Relaxed structures: Nb2V2CN3

One point defect at a time was put into Nb2V2CN3: N vacancy (next to 2 Nb and 4 V); Nb vacancy (next to 1 C and 5 N). The perfect cell has 32 atoms. Its lattice was held, and the atoms relaxed.

Nb2V2CN3 (P1), relaxed in PBE:
32
Lattice="-4.1204 -1.5284 -5.1911 -5.0566 4.5852 0.0163 0.9362 6.1137 -5.2074" pbc="T T T"
Nb -4.534 6.112 -9.789
N -5.937 7.642 -9.104
Nb -2.285 4.586 -8.336
Nb -7.342 6.115 -8.319
C -3.715 3.057 -7.761
C -3.715 6.114 -7.761
V -4.859 4.585 -7.132
V -4.859 7.642 -7.132
N -6.433 3.057 -6.465
N -1.376 4.586 -6.482
N -6.433 6.114 -6.465
V -2.937 3.057 -5.908
V -7.994 4.586 -5.892
V -2.937 6.114 -5.908
N -4.042 1.528 -5.245
N -4.042 4.585 -5.245
N -4.042 7.641 -5.245
Nb -5.471 3.055 -4.581
Nb -0.414 4.583 -4.598
Nb -5.471 6.112 -4.581
N -1.817 3.057 -3.913
N -6.873 4.585 -3.897
N -1.817 6.114 -3.913
Nb -3.221 1.53 -3.128
Nb -3.221 4.586 -3.128
C -4.652 3.057 -2.553
C -4.652 6.114 -2.553
V -0.739 3.057 -1.94
V -5.795 4.585 -1.924
N -2.312 1.529 -1.274
V -3.873 3.057 -0.7
N -4.978 4.585 -0.038

A neutral N vacancy (next to 2 Nb and 4 V) in Nb2V2CN3 (P1), 32-atom cell, relaxed in PBE:
31
Lattice="-4.1204 -1.5284 -5.1911 -5.0566 4.5852 0.0163 0.9362 6.1137 -5.2074" pbc="T T T"
Nb -4.524 6.101 -9.742
N -5.923 7.632 -9.086
Nb -2.286 4.591 -8.468
Nb -7.346 6.101 -8.356
C -3.684 3.072 -7.752
C -3.662 6.111 -7.726
V -4.896 7.605 -7.17
V -4.808 4.609 -7.098
N -6.431 3.056 -6.467
N -6.433 6.079 -6.476
V -2.903 3.013 -5.872
V -7.992 4.62 -5.888
V -2.905 6.177 -5.862
N -4.12 7.655 -5.263
N -4.076 1.523 -5.243
N -4.007 4.585 -5.247
Nb -5.465 3.063 -4.552
Nb -5.459 6.093 -4.565
Nb -0.429 4.592 -4.548
N -1.814 3.058 -3.921
N -6.871 4.597 -3.881
N -1.83 6.108 -3.917
Nb -3.232 1.548 -3.144
Nb -3.221 4.576 -3.136
C -4.684 3.057 -2.538
C -4.643 6.112 -2.546
V -5.819 4.62 -1.958
V -0.739 3.049 -1.941
N -2.317 1.57 -1.268
V -3.9 3.001 -0.724
N -4.993 4.567 -0.071
